Relaxed structures: KNbO3

Superlattices of KNbO3 and NaNbO3 were built with (001) interfaces. Each has n planes of K and then n of Na, and n was varied. Each stands free: its atoms and lattice relaxed, so the two kinds of layer share one in-plane lattice. The two pure crystals are given unstrained, in the same structure.

KNaNb2O6 (P4mm), 1 + 1 superlattice, relaxed in HSE06 (VASP):
{"group": "P4mm", "cell": {"a": 3.933, "c": 8.148}, "sites": [["K", "1a", 0, 0, 0.4989], ["Na", "1a", 0, 0, 0.981], ["Nb", "1b", 0.5, 0.5, 0.2379], ["Nb", "1b", 0.5, 0.5, 0.746], ["O", "1b", 0.5, 0.5, 0.0146], ["O", "1b", 0.5, 0.5, 0.5208], ["O", "2c", 0, 0.5, 0.2607], ["O", "2c", 0, 0.5, 0.7722]]}

KNaNb2O6 (P4mm), 1 + 1 superlattice, relaxed in PBEsol (VASP):
{"group": "P4mm", "cell": {"a": 3.947, "c": 8.063}, "sites": [["K", "1a", 0, 0, 0.5003], ["Na", "1a", 0, 0, 0.9863], ["Nb", "1b", 0.5, 0.5, 0.2417], ["Nb", "1b", 0.5, 0.5, 0.7475], ["O", "1b", 0.5, 0.5, 0.0119], ["O", "1b", 0.5, 0.5, 0.5156], ["O", "2c", 0, 0.5, 0.2607], ["O", "2c", 0, 0.5, 0.7702]]}

KNaNb2O6 (P4mm), 1 + 1 superlattice, relaxed in r2SCAN (VASP):
{"group": "P4mm", "cell": {"a": 3.95, "c": 8.136}, "sites": [["K", "1a", 0, 0, 0.4994], ["Na", "1a", 0, 0, 0.9798], ["Nb", "1b", 0.5, 0.5, 0.2392], ["Nb", "1b", 0.5, 0.5, 0.7467], ["O", "1b", 0.5, 0.5, 0.0133], ["O", "1b", 0.5, 0.5, 0.5188], ["O", "2c", 0, 0.5, 0.2616], ["O", "2c", 0, 0.5, 0.7722]]}

KNaNb2O6 (P4mm), 1 + 1 superlattice, relaxed in WC (Quantum ESPRESSO):
{"group": "P4mm", "cell": {"a": 3.955, "c": 8.071}, "sites": [["K", "1a", 0, 0, 0.5002], ["Na", "1a", 0, 0, 0.9876], ["Nb", "1b", 0.5, 0.5, 0.2421], ["Nb", "1b", 0.5, 0.5, 0.7474], ["O", "1b", 0.5, 0.5, 0.0118], ["O", "1b", 0.5, 0.5, 0.5151], ["O", "2c", 0, 0.5, 0.2608], ["O", "2c", 0, 0.5, 0.7695]]}

KNaNb2O6 (P4mm), 2 + 2 superlattice, relaxed in HSE06 (VASP):
{"group": "P4mm", "cell": {"a": 3.931, "c": 16.324}, "sites": [["K", "1a", 0, 0, 0.4976], ["K", "1a", 0, 0, 0.7518], ["Na", "1a", 0, 0, 0.2369], ["Na", "1a", 0, 0, 0.9906], ["Nb", "1b", 0.5, 0.5, 0.1214], ["Nb", "1b", 0.5, 0.5, 0.3667], ["Nb", "1b", 0.5, 0.5, 0.6204], ["Nb", "1b", 0.5, 0.5, 0.8752], ["O", "1b", 0.5, 0.5, 0.0095], ["O", "1b", 0.5, 0.5, 0.2553], ["O", "1b", 0.5, 0.5, 0.5087], ["O", "1b", 0.5, 0.5, 0.7629], ["O", "2c", 0, 0.5, 0.1341], ["O", "2c", 0, 0.5, 0.3785], ["O", "2c", 0, 0.5, 0.6329], ["O", "2c", 0, 0.5, 0.8884]]}

KNaNb2O6 (P4mm), 2 + 2 superlattice, relaxed in PBEsol (VASP):
{"group": "P4mm", "cell": {"a": 3.944, "c": 16.175}, "sites": [["K", "1a", 0, 0, 0.4987], ["K", "1a", 0, 0, 0.7518], ["Na", "1a", 0, 0, 0.2398], ["Na", "1a", 0, 0, 0.9925], ["Nb", "1b", 0.5, 0.5, 0.1223], ["Nb", "1b", 0.5, 0.5, 0.369], ["Nb", "1b", 0.5, 0.5, 0.6217], ["Nb", "1b", 0.5, 0.5, 0.8749], ["O", "1b", 0.5, 0.5, 0.0076], ["O", "1b", 0.5, 0.5, 0.2548], ["O", "1b", 0.5, 0.5, 0.5069], ["O", "1b", 0.5, 0.5, 0.7597], ["O", "2c", 0, 0.5, 0.1337], ["O", "2c", 0, 0.5, 0.3794], ["O", "2c", 0, 0.5, 0.6327], ["O", "2c", 0, 0.5, 0.8868]]}

KNaNb2O6 (P4mm), 2 + 2 superlattice, relaxed in r2SCAN (VASP):
{"group": "P4mm", "cell": {"a": 3.947, "c": 16.327}, "sites": [["K", "1a", 0, 0, 0.498], ["K", "1a", 0, 0, 0.7518], ["Na", "1a", 0, 0, 0.2359], ["Na", "1a", 0, 0, 0.9894], ["Nb", "1b", 0.5, 0.5, 0.1217], ["Nb", "1b", 0.5, 0.5, 0.3673], ["Nb", "1b", 0.5, 0.5, 0.6209], ["Nb", "1b", 0.5, 0.5, 0.8752], ["O", "1b", 0.5, 0.5, 0.0088], ["O", "1b", 0.5, 0.5, 0.255], ["O", "1b", 0.5, 0.5, 0.5081], ["O", "1b", 0.5, 0.5, 0.7619], ["O", "2c", 0, 0.5, 0.1345], ["O", "2c", 0, 0.5, 0.3793], ["O", "2c", 0, 0.5, 0.6333], ["O", "2c", 0, 0.5, 0.8884]]}

NaNbO3 (P4mm), unstable to distortion according to a learned potential, relaxed in WC (Quantum ESPRESSO):
{"group": "P4mm", "cell": {"a": 3.928, "c": 4.029}, "sites": [["Na", "1a", 0, 0, 0.9586], ["Nb", "1b", 0.5, 0.5, 0.4912], ["O", "1b", 0.5, 0.5, 0.0307], ["O", "2c", 0, 0.5, 0.5422]]}
